Relaxed structures: Ba5Bi2O2

In Ba5Bi2O2, one Bi atom in 8 was replaced by Se, Sn or Te. All runs used one cell of 36 atoms, in which the atoms and the lattice relaxed.

Ba5Bi2O2 (C2/m), relaxed in r2SCAN:
{"group": "C2/m", "cell": {"a": 14.276, "b": 5.618, "c": 8.158, "beta": 105.18}, "sites": [["Ba", "2a", 0, 0, 0], ["Ba", "4i", 0.1451, 0, 0.5777], ["Ba", "4i", 0.1722, 0.5, 0.9022], ["Bi", "4i", 0.0982, 0.5, 0.2989], ["O", "4i", 0.1612, 0, 0.8911]]}

Se substituting for Bi in Ba5Bi2O2 (C2/m), 1 in 8, spin-polarized, relaxed in r2SCAN:
36
Lattice="2.2244 5.5337 -7.8485 2.2244 -5.5337 -7.8485 -14.366 0 0.0347" pbc="T T T"
Ba 4.235 0 -15.539
Ba -5.075 0 -15.388
O 1.815 0 -14.673
Bi -2.165 0 -13.15
Ba 1.511 0 -12.205
Ba -1.995 -3.059 -11.224
Ba -1.995 3.059 -11.224
Ba -8.815 0 -11.013
Bi 1.251 -2.78 -10.036
Bi 1.251 2.78 -10.036
Se -5.75 0 -9.861
Ba -1.999 0 -8.945
O -2.515 -2.801 -8.749
O -2.515 2.801 -8.749
O -9.533 0 -8.612
Ba -9.711 -2.852 -8.465
Ba -9.711 2.852 -8.465
Ba -4.95 -2.589 -7.957
Ba -4.95 2.589 -7.957
Ba 2.197 0 -7.792
O -7.552 -2.811 -7.054
O -7.552 2.811 -7.054
Ba -0.697 -2.653 -6.951
O -0.248 0 -7.032
Ba -0.697 2.653 -6.951
Ba -7.659 0 -6.92
Bi -3.779 0 -5.805
Bi -11.612 -2.773 -5.302
Bi -11.612 2.773 -5.302
Ba -7.965 -3.228 -4.628
Ba -7.965 3.228 -4.628
Ba -0.458 0 -4.424
Ba -10.954 0 -3.372
Bi -7.488 0 -2.811
O -11.688 0 -0.989
Ba -4.577 0 -0.544

Se substituting for Bi in Ba5Bi2O2 (C2/m), 1 in 8, spin-polarized, relaxed in PBEsol:
36
Lattice="2.1407 5.4652 -7.7225 2.1407 -5.4652 -7.7225 -14.062 0 -0.0328" pbc="T T T"
Ba 4.138 0 -15.327
Ba -5.03 0 -15.138
O 1.732 0 -14.5
Bi -2.086 0 -13.066
Ba 1.493 0 -12.057
Ba -1.995 -2.951 -11.122
Ba -1.995 2.951 -11.122
Ba -8.708 0 -10.839
Bi 1.194 -2.738 -9.892
Bi 1.194 2.738 -9.892
Se -5.661 0 -9.768
Ba -1.977 0 -8.846
O -2.495 -2.746 -8.675
O -2.495 2.746 -8.675
O -9.36 0 -8.472
Ba -9.529 -2.792 -8.364
Ba -9.529 2.792 -8.364
Ba -4.885 -2.586 -7.881
Ba -4.885 2.586 -7.881
Ba 2.11 0 -7.65
O -7.437 -2.791 -6.924
O -0.303 0 -6.926
O -7.437 2.791 -6.924
Ba -0.757 -2.643 -6.835
Ba -7.498 0 -6.795
Ba -0.757 2.643 -6.835
Bi -3.775 0 -5.737
Bi -11.42 -2.764 -5.269
Bi -11.42 2.764 -5.269
Ba -7.856 -3.142 -4.532
Ba -7.856 3.142 -4.532
Ba -0.509 0 -4.375
Ba -10.834 0 -3.332
Bi -7.385 0 -2.79
O -11.48 0 -0.949
Ba -4.353 0 -0.731

Sn substituting for Bi in Ba5Bi2O2 (C2/m), 1 in 8, spin-polarized, relaxed in r2SCAN (doubtful: the result may have an error that comes from the set-up or the analysis):
36
Lattice="2.099 5.6426 -7.8419 2.099 -5.6426 -7.8419 -14.2228 0 -0.1567" pbc="T T T"
Ba 4.162 0 -15.662
Ba -5.646 0 -15.008
O 1.639 0 -14.734
Bi -2.333 0 -13.215
Ba 1.188 0 -12.285
Ba -8.993 0 -11.401
Ba -2.16 -2.899 -11.132
Ba -2.16 2.899 -11.132
Sn -5.521 0 -10.521
Bi 1.254 -2.841 -10.16
Bi 1.254 2.841 -10.16
O -9.524 0 -8.951
Ba -9.506 -2.817 -8.788
Ba -9.506 2.817 -8.788
O -2.484 -2.879 -8.65
Ba -2.278 0 -8.674
O -2.484 2.879 -8.65
Ba -12.104 0 -8.005
Ba -5.005 -2.839 -7.93
Ba -5.005 2.839 -7.93
Ba -7.536 0 -7.409
O -7.556 -2.773 -7.195
O -7.556 2.773 -7.195
Ba -0.569 -2.799 -7.022
O -0.384 0 -6.977
Ba -0.569 2.799 -7.022
Bi -11.365 -2.797 -5.648
Bi -4.256 0 -5.593
Bi -11.365 2.797 -5.648
Ba -7.938 -2.713 -4.717
Ba -7.938 2.713 -4.717
Ba -0.869 0 -4.511
Ba -11.226 0 -3.453
Bi -7.824 0 -2.391
O -11.736 0 -1.005
Ba -4.446 0 -0.691

Sn substituting for Bi in Ba5Bi2O2 (C2/m), 1 in 8, spin-polarized, relaxed in PBEsol (doubtful: the result may have an error that comes from the set-up or the analysis):
36
Lattice="1.9986 5.5668 -7.7256 1.9986 -5.5668 -7.7256 -13.9303 0 -0.2581" pbc="T T T"
Ba 3.941 0 -15.407
Ba -5.666 0 -14.847
O 1.485 0 -14.487
Bi -2.468 0 -13.011
Ba 1.091 0 -12.069
Ba -8.808 0 -11.335
Ba -2.251 -2.883 -11.002
Ba -2.251 2.883 -11.002
Sn -5.322 0 -10.516
Bi 1.108 -2.81 -9.977
Bi 1.108 2.81 -9.977
O -9.378 0 -8.931
Ba -9.386 -2.786 -8.78
Ba -9.386 2.786 -8.78
Ba -2.203 0 -8.645
O -2.494 -2.852 -8.538
O -2.494 2.852 -8.538
Ba -11.913 0 -7.982
Ba -4.959 -2.795 -7.883
Ba -4.959 2.795 -7.883
Ba -7.438 0 -7.384
O -7.477 -2.73 -7.189
O -7.477 2.73 -7.189
Ba -0.68 -2.745 -6.855
O -0.418 0 -6.863
Ba -0.68 2.745 -6.855
Bi -11.202 -2.764 -5.649
Bi -4.206 0 -5.594
Bi -11.202 2.764 -5.649
Ba -7.789 -2.664 -4.739
Ba -7.789 2.664 -4.739
Ba -0.868 0 -4.42
Ba -10.981 0 -3.506
Bi -7.612 0 -2.421
O -11.498 0 -1.095
Ba -4.273 0 -0.756

Te substituting for Bi in Ba5Bi2O2 (C2/m), 1 in 8, relaxed in r2SCAN (doubtful: the result may have an error that comes from the set-up or the analysis):
36
Lattice="2.1871 5.5813 -7.8383 2.1871 -5.5813 -7.8383 -14.3182 0 -0.0204" pbc="T T T"
Ba -5.567 0 -14.999
O 1.733 0 -14.8
Bi -2.423 0 -13.068
Ba 1.092 0 -12.39
Ba -9.349 0 -11.249
Ba -1.799 -2.902 -11.087
Ba -1.799 2.902 -11.087
Bi 1.657 -2.767 -10.311
Bi 1.657 2.767 -10.311
Te -5.988 0 -9.974
Ba -9.323 -2.754 -8.721
O -2.39 -2.814 -8.665
O -9.597 0 -8.729
Ba -9.323 2.754 -8.721
O -2.39 2.814 -8.665
Ba -2.369 0 -8.581
Ba -12.095 0 -7.92
Ba -5.008 -2.759 -7.755
Ba -5.008 2.759 -7.755
Ba -0.301 -2.824 -7.155
Ba -0.301 2.824 -7.155
O -7.464 -2.778 -6.979
O -0.375 0 -7.037
O -7.464 2.778 -6.979
Ba -7.883 0 -6.839
Bi -11.163 -2.814 -5.604
Bi -11.163 2.814 -5.604
Bi -4.371 0 -5.503
Ba -0.936 0 -4.602
Ba -7.816 -2.922 -4.49
Ba -7.816 2.922 -4.49
Ba -11.388 0 -3.439
Bi -7.987 0 -2.38
O -11.81 0 -0.97
Ba -4.727 0 -0.59
Ba -14.244 0 -0.12

Te substituting for Bi in Ba5Bi2O2 (C2/m), 1 in 8, relaxed in PBEsol (doubtful: the result may have an error that comes from the set-up or the analysis):
36
Lattice="2.1163 5.4866 -7.7118 2.1163 -5.4866 -7.7118 -14.0919 0 -0.0862" pbc="T T T"
Ba -5.694 0 -14.674
O 1.619 0 -14.595
Bi -2.494 0 -12.887
Ba 0.986 0 -12.224
Ba -9.299 0 -11.162
Ba -1.755 -2.818 -10.934
Ba -1.755 2.818 -10.934
Bi 1.679 -2.721 -10.189
Bi 1.679 2.721 -10.189
Te -5.983 0 -9.827
Ba -9.092 -2.708 -8.714
O -9.486 0 -8.661
Ba -9.092 2.708 -8.714
O -2.365 -2.758 -8.557
O -2.365 2.758 -8.557
Ba -2.428 0 -8.451
Ba -11.917 0 -7.881
Ba -4.984 -2.727 -7.642
Ba -4.984 2.727 -7.642
Ba -0.304 -2.769 -7.058
Ba -0.304 2.769 -7.058
O -7.372 -2.72 -6.881
O -0.436 0 -6.938
O -7.372 2.72 -6.881
Ba -7.888 0 -6.712
Bi -10.956 -2.768 -5.615
Bi -10.956 2.768 -5.615
Bi -4.434 0 -5.373
Ba -0.999 0 -4.546
Ba -7.664 -2.846 -4.409
Ba -7.664 2.846 -4.409
Ba -11.302 0 -3.461
Bi -7.968 0 -2.304
O -11.643 0 -1.01
Ba -4.667 0 -0.644
Ba -14.015 0 -0.2
